Relaxed structures: CoPt3GeSi3

In CoPt3GeSi3, every Pt atom was replaced by Ru or Pd. Each began in the structure of CoPt3GeSi3, and the atoms and the lattice relaxed within its symmetry.

CoPt3GeSi3 (Pm), relaxed in PBEsol (VASP):
{"group": "Pm", "cell": {"a": 5.403, "b": 3.547, "c": 5.976, "beta": 90.09}, "sites": [["Co", "1b", 0.9957, 0.5, 0.7946], ["Ge", "1b", 0.313, 0.5, 0.0759], ["Pt", "1a", 0.4971, 0, 0.3206], ["Pt", "1a", 0.9916, 0, 0.19], ["Pt", "1b", 0.4987, 0.5, 0.6964], ["Si", "1a", 0.1649, 0, 0.5977], ["Si", "1a", 0.7087, 0, 0.8942], ["Si", "1b", 0.8302, 0.5, 0.4306]]}

CoPt3GeSi3 (Pm), relaxed in LDA (SIESTA):
{"group": "Pm", "cell": {"a": 5.393, "b": 3.522, "c": 5.961, "beta": 90.12}, "sites": [["Co", "1b", 0.9954, 0.5, 0.7944], ["Ge", "1b", 0.314, 0.5, 0.0755], ["Pt", "1a", 0.497, 0, 0.3224], ["Pt", "1a", 0.9907, 0, 0.1894], ["Pt", "1b", 0.4985, 0.5, 0.6954], ["Si", "1a", 0.1634, 0, 0.5986], ["Si", "1a", 0.7097, 0, 0.893], ["Si", "1b", 0.8313, 0.5, 0.4312]]}

CoRu3GeSi3 (Pm), spin-polarized, relaxed in LDA (SIESTA):
{"group": "Pm", "cell": {"a": 5.677, "b": 2.923, "c": 6.267, "beta": 90.6}, "sites": [["Co", "1b", 0.9877, 0.5, 0.7937], ["Ge", "1b", 0.3073, 0.5, 0.044], ["Ru", "1a", 0.0024, 0, 0.2028], ["Ru", "1a", 0.5102, 0, 0.3113], ["Ru", "1b", 0.4945, 0.5, 0.6903], ["Si", "1a", 0.1788, 0, 0.5636], ["Si", "1a", 0.6994, 0, 0.9421], ["Si", "1b", 0.8196, 0.5, 0.4521]]}

CoPd3GeSi3 (Pm), relaxed in PBEsol (VASP):
{"group": "Pm", "cell": {"a": 5.497, "b": 3.365, "c": 6.073, "beta": 90.13}, "sites": [["Co", "1b", 0.9918, 0.5, 0.1993], ["Ge", "1b", 0.3128, 0.5, 0.936], ["Pd", "1a", 0.5036, 0, 0.6846], ["Pd", "1a", 0.9965, 0, 0.807], ["Pd", "1b", 0.4937, 0.5, 0.3111], ["Si", "1a", 0.1634, 0, 0.4105], ["Si", "1a", 0.7088, 0, 0.0937], ["Si", "1b", 0.8294, 0.5, 0.5578]]}

CoPd3GeSi3 (Pm), relaxed in LDA (SIESTA):
{"group": "Pm", "cell": {"a": 5.478, "b": 3.337, "c": 6.047, "beta": 90.13}, "sites": [["Co", "1b", 0.9916, 0.5, 0.1996], ["Ge", "1b", 0.3134, 0.5, 0.9361], ["Pd", "1a", 0.5038, 0, 0.6832], ["Pd", "1a", 0.9958, 0, 0.8075], ["Pd", "1b", 0.4937, 0.5, 0.312], ["Si", "1a", 0.1631, 0, 0.4099], ["Si", "1a", 0.7088, 0, 0.094], ["Si", "1b", 0.8298, 0.5, 0.5576]]}

CoRu3GeSi3 (Pm), held on the lattice of CoPt3GeSi3, relaxed in PBEsol (VASP):
{"group": "Pm", "cell": {"a": 5.403, "b": 3.547, "c": 5.976, "beta": 90.09}, "sites": [["Co", "1b", 0.9876, 0.5, 0.7912], ["Ge", "1b", 0.3127, 0.5, 0.0741], ["Ru", "1a", 0.0061, 0, 0.2026], ["Ru", "1a", 0.5146, 0, 0.3117], ["Ru", "1b", 0.4907, 0.5, 0.6897], ["Si", "1a", 0.1693, 0, 0.5924], ["Si", "1a", 0.6922, 0, 0.9141], ["Si", "1b", 0.8269, 0.5, 0.4244]]}

CoRu3GeSi3 (Pm), held on the lattice of CoPt3GeSi3, relaxed in LDA (SIESTA):
{"group": "Pm", "cell": {"a": 5.393, "b": 3.522, "c": 5.961, "beta": 90.12}, "sites": [["Co", "1b", 0.9872, 0.5, 0.7916], ["Ge", "1b", 0.3134, 0.5, 0.0732], ["Ru", "1a", 0.0055, 0, 0.2019], ["Ru", "1a", 0.5147, 0, 0.3132], ["Ru", "1b", 0.49, 0.5, 0.6882], ["Si", "1a", 0.1669, 0, 0.5924], ["Si", "1a", 0.6934, 0, 0.913], ["Si", "1b", 0.8289, 0.5, 0.4263]]}
